Relaxed structures: Hf2Ti2C3N

One point defect at a time was put into Hf2Ti2C3N: C vacancy (site 3 of 3); C-on-N antisite. The perfect cell has 32 atoms. Its lattice was held, and the atoms relaxed.

Hf2Ti2C3N (R3m), relaxed in PBEsol (VASP):
{"group": "R3m", "cell": {"a": 3.144, "c": 30.618}, "sites": [["C", "3a", 0, 0, 0.2492], ["C", "3a", 0, 0, 0.5025], ["C", "3a", 0, 0, 0.7465], ["Hf", "3a", 0, 0, 0.1254], ["Hf", "3a", 0, 0, 0.6244], ["N", "3a", 0, 0, 0.0012], ["Ti", "3a", 0, 0, 0.376], ["Ti", "3a", 0, 0, 0.8747]]}

A neutral C vacancy (site 3 of 3) in Hf2Ti2C3N (R3m), 32-atom cell, relaxed in PBEsol (VASP):
{"group": "R3m", "cell": {"a": 6.288, "c": 30.618}, "sites": [["C", "3a", 0, 0, 0.2533], ["C", "3a", 0, 0, 0.4974], ["C", "9b", 0.0004, 0.5002, 0.2534], ["C", "9b", 0.0022, 0.5011, 0.4968], ["C", "9b", 0.1667, 0.3335, 0.084], ["Hf", "3a", 0, 0, 0.376], ["Hf", "3a", 0, 0, 0.8741], ["Hf", "9b", 0.0017, 0.5009, 0.8755], ["Hf", "9b", 0.1698, 0.3396, 0.7072], ["N", "3a", 0, 0, 0.0004], ["N", "9b", 0.1672, 0.3345, 0.3321], ["Ti", "3a", 0, 0, 0.1247], ["Ti", "3a", 0, 0, 0.6241], ["Ti", "9b", 0.0136, 0.5068, 0.1264], ["Ti", "9b", 0.1676, 0.3351, 0.9576]]}

A neutral C-on-N antisite in Hf2Ti2C3N (R3m), 32-atom cell, relaxed in PBEsol (VASP):
{"group": "R3m", "cell": {"a": 6.288, "c": 30.618}, "sites": [["C", "3a", 0, 0, 0.253], ["C", "3a", 0, 0, 0.4976], ["C", "3a", 0, 0, 0.7513], ["C", "3a", 0, 0, 0.9977], ["C", "9b", 0.0011, 0.5005, 0.2532], ["C", "9b", 0.1667, 0.3334, 0.8309], ["C", "9b", 0.1671, 0.3342, 0.0844], ["Hf", "3a", 0, 0, 0.3757], ["Hf", "3a", 0, 0, 0.8747], ["Hf", "9b", 0.0001, 0.5, 0.8747], ["Hf", "9b", 0.0001, 0.5001, 0.3753], ["N", "9b", 0, 0.5, 0.9988], ["Ti", "3a", 0, 0, 0.1252], ["Ti", "3a", 0, 0, 0.6239], ["Ti", "9b", 0.0002, 0.5001, 0.1251], ["Ti", "9b", 0.0011, 0.5006, 0.6246]]}
